Relaxed structures: In2SnTeO8

Films of In2SnTeO8 were cut with (010) or (100) faces. Each has the bulk's composition, and bare surfaces. Indices refer to the conventional cell of the ordered crystal (Cmmm). The in-plane lattice was held at the bulk's, and all atoms relaxed.

In2SnTeO8 (Cmmm), relaxed in PBEsol:
{"group": "Cmmm", "cell": {"a": 6.659, "b": 6.968, "c": 6.445}, "sites": [["In", "4k", 0, 0, 0.2499], ["O", "4g", 0.2018, 0, 0], ["O", "4h", 0.2105, 0, 0.5], ["O", "8n", 0, 0.3168, 0.2687], ["Sn", "2b", 0, 0.5, 0], ["Te", "2c", 0, 0.5, 0.5]]}

In2SnTeO8 (Cmmm), relaxed in r2SCAN+D3(BJ)-ATM:
{"group": "Cmmm", "cell": {"a": 6.643, "b": 6.934, "c": 6.419}, "sites": [["In", "4k", 0, 0, 0.2501], ["O", "4g", 0.2029, 0, 0], ["O", "4h", 0.2121, 0, 0.5], ["O", "8n", 0, 0.3169, 0.2696], ["Sn", "2b", 0, 0.5, 0], ["Te", "2c", 0, 0.5, 0.5]]}

The (010) surface of In2SnTeO8 (Cmmm), 10.5 Å film, relaxed in r2SCAN:
36
Lattice="6.4259 0 0 0 6.6537 0 0 0 22.5209" pbc="T T F"
O 1.739 0 6.482
O 4.687 0 6.482
Sn 0 0 7.642
O 3.213 1.978 7.65
O 3.213 4.676 7.65
Te 3.213 0 7.686
O 0 2.007 7.692
O 0 4.646 7.692
In 1.604 3.327 7.87
In 4.822 3.327 7.87
O 1.747 0 9.035
O 4.679 0 9.035
O 1.729 3.327 10.001
O 4.696 3.327 10.001
In 1.608 0 11.26
In 4.818 0 11.26
O 0 1.359 11.26
O 3.213 1.428 11.26
Sn 0 3.327 11.26
Te 3.213 3.327 11.26
O 3.213 5.226 11.26
O 0 5.295 11.26
O 1.729 3.327 12.52
O 4.696 3.327 12.52
O 1.747 0 13.486
O 4.679 0 13.486
In 1.604 3.327 14.651
In 4.822 3.327 14.651
Te 3.213 0 14.834
O 0 2.007 14.829
O 0 4.646 14.829
Sn 0 0 14.879
O 3.213 1.978 14.871
O 3.213 4.676 14.871
O 1.739 0 16.039
O 4.687 0 16.039

The (010) surface of In2SnTeO8 (Cmmm), 10.5 Å film, relaxed in PBEsol:
36
Lattice="6.4453 0 0 0 6.6589 0 0 0 22.5209" pbc="T T F"
O 1.741 0 6.464
O 4.704 0 6.464
Sn 0 0 7.638
O 3.223 1.99 7.629
O 3.223 4.669 7.629
Te 3.223 0 7.678
O 0 2.015 7.672
O 0 4.643 7.672
In 1.608 3.329 7.863
In 4.838 3.329 7.863
O 1.746 0 9.033
O 4.699 0 9.033
O 1.728 3.329 9.996
O 4.717 3.329 9.996
In 1.611 0 11.26
In 4.834 0 11.26
O 0 1.354 11.26
O 3.223 1.418 11.26
Sn 0 3.329 11.26
Te 3.223 3.329 11.26
O 3.223 5.241 11.26
O 0 5.305 11.26
O 1.728 3.329 12.525
O 4.717 3.329 12.525
O 1.746 0 13.488
O 4.699 0 13.488
In 1.608 3.329 14.657
In 4.838 3.329 14.657
Te 3.223 0 14.843
O 0 2.015 14.849
O 0 4.643 14.849
Sn 0 0 14.883
O 3.223 1.99 14.892
O 3.223 4.669 14.892
O 1.741 0 16.057
O 4.704 0 16.057

The (010) surface of In2SnTeO8 (Cmmm), 10.5 Å film, relaxed in r2SCAN+D3(BJ)-ATM:
36
Lattice="6.4191 0 0 0 6.6427 0 0 0 22.5209" pbc="T T F"
O 1.736 0 6.489
O 4.683 0 6.489
Sn 0 0 7.652
Te 3.21 0 7.693
O 0 2.004 7.702
O 3.21 1.974 7.658
O 0 4.639 7.702
O 3.21 4.668 7.658
In 1.602 3.321 7.876
In 4.817 3.321 7.876
O 1.745 0 9.041
O 4.674 0 9.041
O 1.727 3.321 10.002
O 4.692 3.321 10.002
In 1.606 0 11.26
In 4.813 0 11.26
O 0 1.356 11.26
O 3.21 1.425 11.26
Sn 0 3.321 11.26
Te 3.21 3.321 11.26
O 3.21 5.218 11.26
O 0 5.286 11.26
O 1.727 3.321 12.519
O 4.692 3.321 12.519
O 1.745 0 13.48
O 4.674 0 13.48
In 1.602 3.321 14.645
In 4.817 3.321 14.645
Te 3.21 0 14.828
O 0 2.004 14.819
O 0 4.639 14.819
Sn 0 0 14.869
O 3.21 1.974 14.863
O 3.21 4.668 14.863
O 1.736 0 16.032
O 4.683 0 16.032

The (100) surface of In2SnTeO8 (Cmmm), 10.0 Å film, relaxed in r2SCAN:
36
Lattice="6.4259 0 0 0 6.9538 0 0 0 22.4618" pbc="T T F"
O 0 3.477 6.505
O 3.213 3.477 6.556
O 1.663 1.234 7.675
O 4.762 1.234 7.675
O 1.663 5.719 7.675
O 4.762 5.719 7.675
In 1.598 3.477 7.768
In 4.828 3.477 7.768
Sn 0 0 7.944
Te 3.213 0 7.887
O 0 3.477 9.248
O 3.213 3.477 9.328
O 3.213 0 9.759
O 0 0 9.89
In 1.607 0 11.231
In 4.819 0 11.231
O 1.732 2.172 11.231
O 4.694 2.172 11.231
Sn 0 3.477 11.231
Te 3.213 3.477 11.231
O 1.732 4.782 11.231
O 4.694 4.782 11.231
O 0 0 12.571
O 3.213 0 12.703
O 3.213 3.477 13.134
O 0 3.477 13.214
Sn 0 0 14.518
Te 3.213 0 14.575
In 1.598 3.477 14.694
In 4.828 3.477 14.694
O 1.663 1.234 14.787
O 4.762 1.234 14.787
O 1.663 5.719 14.787
O 4.762 5.719 14.787
O 3.213 3.477 15.905
O 0 3.477 15.957

The (100) surface of In2SnTeO8 (Cmmm), 10.0 Å film, relaxed in PBEsol:
36
Lattice="6.4453 0 0 0 6.9681 0 0 0 22.4618" pbc="T T F"
O 0 3.484 6.502
O 3.223 3.484 6.56
O 1.661 1.243 7.641
O 4.784 1.243 7.641
O 1.661 5.725 7.641
O 4.784 5.725 7.641
In 1.601 3.484 7.776
In 4.844 3.484 7.776
Sn 0 0 7.937
Te 3.223 0 7.878
O 0 3.484 9.24
O 3.223 3.484 9.314
O 3.223 0 9.766
O 0 0 9.892
In 1.611 0 11.231
In 4.834 0 11.231
O 1.731 2.173 11.231
O 4.715 2.173 11.231
Sn 0 3.484 11.231
Te 3.223 3.484 11.231
O 1.731 4.795 11.231
O 4.715 4.795 11.231
O 0 0 12.57
O 3.223 0 12.696
O 3.223 3.484 13.147
O 0 3.484 13.222
Sn 0 0 14.525
Te 3.223 0 14.584
In 1.601 3.484 14.686
In 4.844 3.484 14.686
O 1.661 1.243 14.821
O 4.784 1.243 14.821
O 1.661 5.725 14.821
O 4.784 5.725 14.821
O 3.223 3.484 15.902
O 0 3.484 15.96

The (100) surface of In2SnTeO8 (Cmmm), 10.0 Å film, relaxed in r2SCAN+D3(BJ)-ATM:
36
Lattice="6.4191 0 0 0 6.9336 0 0 0 22.4618" pbc="T T F"
O 0 3.467 6.507
O 3.21 3.467 6.558
O 1.66 1.233 7.682
O 4.759 1.233 7.682
O 1.66 5.701 7.682
O 4.759 5.701 7.682
In 1.596 3.467 7.773
In 4.823 3.467 7.773
Te 3.21 0 7.891
Sn 0 0 7.95
O 0 3.467 9.25
O 3.21 3.467 9.329
O 3.21 0 9.761
O 0 0 9.894
In 1.606 0 11.231
In 4.813 0 11.231
O 1.73 2.165 11.231
O 4.689 2.165 11.231
Sn 0 3.467 11.231
Te 3.21 3.467 11.231
O 1.73 4.769 11.231
O 4.689 4.769 11.231
O 0 0 12.568
O 3.21 0 12.7
O 3.21 3.467 13.133
O 0 3.467 13.212
Sn 0 0 14.512
Te 3.21 0 14.571
In 1.596 3.467 14.689
In 4.823 3.467 14.689
O 1.66 1.233 14.78
O 4.759 1.233 14.78
O 1.66 5.701 14.78
O 4.759 5.701 14.78
O 3.21 3.467 15.904
O 0 3.467 15.955
